Relaxed structures: NaBr

The crystal structure of NaBr was changed from CsCl type to rocksalt, P-62m or wurtzite. The composition was held, and the atoms and the lattice relaxed within each structure's symmetry.

NaBr (Pm-3m), unstable to distortion according to a learned potential, relaxed in AM05 (VASP):
{"group": "Pm-3m", "cell": {"a": 3.701}, "sites": [["Br", "1b", 0.5, 0.5, 0.5], ["Na", "1a", 0, 0, 0]]}

NaBr (Pm-3m), unstable to distortion according to a learned potential, relaxed in r2SCAN (VASP):
{"group": "Pm-3m", "cell": {"a": 3.674}, "sites": [["Br", "1b", 0.5, 0.5, 0.5], ["Na", "1a", 0, 0, 0]]}

NaBr (Pm-3m), unstable to distortion according to a learned potential, relaxed in revPBE (SIESTA):
{"group": "Pm-3m", "cell": {"a": 3.8}, "sites": [["Br", "1b", 0.5, 0.5, 0.5], ["Na", "1a", 0, 0, 0]]}

NaBr (P63/mmc), started as P-62m, relaxed in PBE (GPAW):
{"group": "P6_3/mmc", "cell": {"a": 4.157, "c": 7.549}, "sites": [["Br", "2a", 0, 0, 0], ["Na", "2c", "1/3", "2/3", 0.25]]}

NaBr (P63/mmc), started as P-62m, relaxed in AM05 (VASP):
{"group": "P6_3/mmc", "cell": {"a": 4.13, "c": 7.5}, "sites": [["Br", "2a", 0, 0, 0], ["Na", "2d", "1/3", "2/3", 0.75]]}

NaBr (P63/mmc), started as P-62m, relaxed in r2SCAN (VASP):
{"group": "P6_3/mmc", "cell": {"a": 4.072, "c": 7.455}, "sites": [["Br", "2a", 0, 0, 0], ["Na", "2c", "1/3", "2/3", 0.25]]}

NaBr (P63/mmc), started as P-62m, relaxed in revPBE (SIESTA):
{"group": "P6_3/mmc", "cell": {"a": 4.262, "c": 7.677}, "sites": [["Br", "2a", 0, 0, 0], ["Na", "2c", "1/3", "2/3", 0.25]]}

NaBr (P63/mmc), started as wurtzite, relaxed in PBE (GPAW):
{"group": "P6_3/mmc", "cell": {"a": 5.06, "c": 6.008}, "sites": [["Br", "2c", "1/3", "2/3", 0.25], ["Na", "2d", "1/3", "2/3", 0.75]]}

NaBr (P63/mmc), started as wurtzite, relaxed in AM05 (VASP):
{"group": "P6_3/mmc", "cell": {"a": 5.05, "c": 5.968}, "sites": [["Br", "2c", "1/3", "2/3", 0.25], ["Na", "2d", "1/3", "2/3", 0.75]]}

NaBr (P63/mmc), started as wurtzite, relaxed in r2SCAN (VASP):
{"group": "P6_3/mmc", "cell": {"a": 4.976, "c": 5.92}, "sites": [["Br", "2c", "1/3", "2/3", 0.25], ["Na", "2d", "1/3", "2/3", 0.75]]}

NaBr (P63/mmc), started as wurtzite, relaxed in revPBE (SIESTA):
{"group": "P6_3/mmc", "cell": {"a": 5.163, "c": 6.135}, "sites": [["Br", "2c", "1/3", "2/3", 0.25], ["Na", "2d", "1/3", "2/3", 0.75]]}
